Relaxed structures: In4Al2As5Sb

In In4Al2As5Sb, every As atom was replaced by N or P. Each began in the structure of In4Al2As5Sb, and the atoms and the lattice relaxed within its symmetry.

In4Al2As5Sb (Cm), relaxed in r2SCAN (VASP):
{"group": "Cm", "cell": {"a": 22.188, "b": 4.269, "c": 7.398, "beta": 109.46}, "sites": [["Al", "2a", 0.1239, 0, 0.1265], ["Al", "2a", 0.4604, 0, 0.124], ["As", "2a", 0.0038, 0, 0.0216], ["As", "2a", 0.1602, 0.5, 0.0031], ["As", "2a", 0.1631, 0, 0.4838], ["As", "2a", 0.34, 0, 0.0077], ["As", "2a", 0.4984, 0, 0.4805], ["In", "2a", 0.1228, 0.5, 0.6184], ["In", "2a", 0.2875, 0, 0.6364], ["In", "2a", 0.2886, 0.5, 0.1086], ["In", "2a", 0.4665, 0.5, 0.6379], ["Sb", "2a", 0.3349, 0.5, 0.5015]]}

In4Al2As5Sb (Cm), relaxed in PBEsol (VASP):
{"group": "Cm", "cell": {"a": 22.133, "b": 4.261, "c": 7.378, "beta": 109.45}, "sites": [["Al", "2a", 0.1243, 0, 0.126], ["Al", "2a", 0.4603, 0, 0.1234], ["As", "2a", 0.0039, 0, 0.0216], ["As", "2a", 0.1604, 0.5, 0.0022], ["As", "2a", 0.1632, 0, 0.4843], ["As", "2a", 0.3397, 0, 0.008], ["As", "2a", 0.4982, 0, 0.4813], ["In", "2a", 0.1227, 0.5, 0.618], ["In", "2a", 0.2875, 0, 0.6367], ["In", "2a", 0.2885, 0.5, 0.1084], ["In", "2a", 0.4665, 0.5, 0.6386], ["Sb", "2a", 0.3349, 0.5, 0.5015]]}

In4Al2N5Sb (Cm), unstable to distortion according to a learned potential, relaxed in PBEsol (VASP):
{"group": "Cm", "cell": {"a": 21.435, "b": 3.258, "c": 5.809, "beta": 99.41}, "sites": [["Al", "2a", 0.0205, 0.5, 0.8636], ["Al", "2a", 0.4033, 0.5, 0.9576], ["In", "2a", 0.0261, 0, 0.3615], ["In", "2a", 0.1569, 0, 0.8051], ["In", "2a", 0.2775, 0.5, 0.8169], ["In", "2a", 0.3853, 0, 0.4451], ["N", "2a", 0.11, 0.5, 0.944], ["N", "2a", 0.3593, 0.5, 0.6442], ["N", "2a", 0.3703, 0, 0.071], ["N", "2a", 0.4913, 0, 0.5383], ["N", "2a", 0.4914, 0.5, 0.9871], ["Sb", "2a", 0.1581, 0, 0.3156]]}

In4Al2P5Sb (Cm), relaxed in PBEsol (VASP):
{"group": "Cm", "cell": {"a": 21.491, "b": 4.13, "c": 7.161, "beta": 109.46}, "sites": [["Al", "2a", 0.1243, 0, 0.1261], ["Al", "2a", 0.4605, 0, 0.1238], ["In", "2a", 0.1223, 0.5, 0.6159], ["In", "2a", 0.2852, 0, 0.6417], ["In", "2a", 0.2874, 0.5, 0.1018], ["In", "2a", 0.4697, 0.5, 0.6424], ["P", "2a", 0.0046, 0, 0.0241], ["P", "2a", 0.1596, 0.5, 0.0003], ["P", "2a", 0.1621, 0, 0.4825], ["P", "2a", 0.3402, 0, 0.0093], ["P", "2a", 0.4986, 0, 0.48], ["Sb", "2a", 0.3355, 0.5, 0.502]]}

In4Al2P5Sb (Cm), held on the lattice of In4Al2As5Sb, relaxed in r2SCAN (VASP):
{"group": "Cm", "cell": {"a": 22.188, "b": 4.269, "c": 7.398, "beta": 109.46}, "sites": [["Al", "2a", 0.1236, 0, 0.128], ["Al", "2a", 0.4608, 0, 0.126], ["In", "2a", 0.1225, 0.5, 0.6168], ["In", "2a", 0.2857, 0, 0.6397], ["In", "2a", 0.2885, 0.5, 0.1042], ["In", "2a", 0.4684, 0.5, 0.6379], ["P", "2a", 0.0044, 0, 0.0218], ["P", "2a", 0.1599, 0.5, 0.0025], ["P", "2a", 0.1624, 0, 0.484], ["P", "2a", 0.3397, 0, 0.0066], ["P", "2a", 0.4994, 0, 0.4806], ["Sb", "2a", 0.3348, 0.5, 0.502]]}

In4Al2P5Sb (Cm), held on the lattice of In4Al2As5Sb, relaxed in PBEsol (VASP):
{"group": "Cm", "cell": {"a": 22.132, "b": 4.261, "c": 7.377, "beta": 109.45}, "sites": [["Al", "2a", 0.1239, 0, 0.1276], ["Al", "2a", 0.4607, 0, 0.1255], ["In", "2a", 0.1225, 0.5, 0.6169], ["In", "2a", 0.2855, 0, 0.64], ["In", "2a", 0.2883, 0.5, 0.1036], ["In", "2a", 0.4686, 0.5, 0.6385], ["P", "2a", 0.0044, 0, 0.0215], ["P", "2a", 0.1601, 0.5, 0.0018], ["P", "2a", 0.1624, 0, 0.4846], ["P", "2a", 0.3394, 0, 0.0067], ["P", "2a", 0.4994, 0, 0.4816], ["Sb", "2a", 0.3348, 0.5, 0.5019]]}
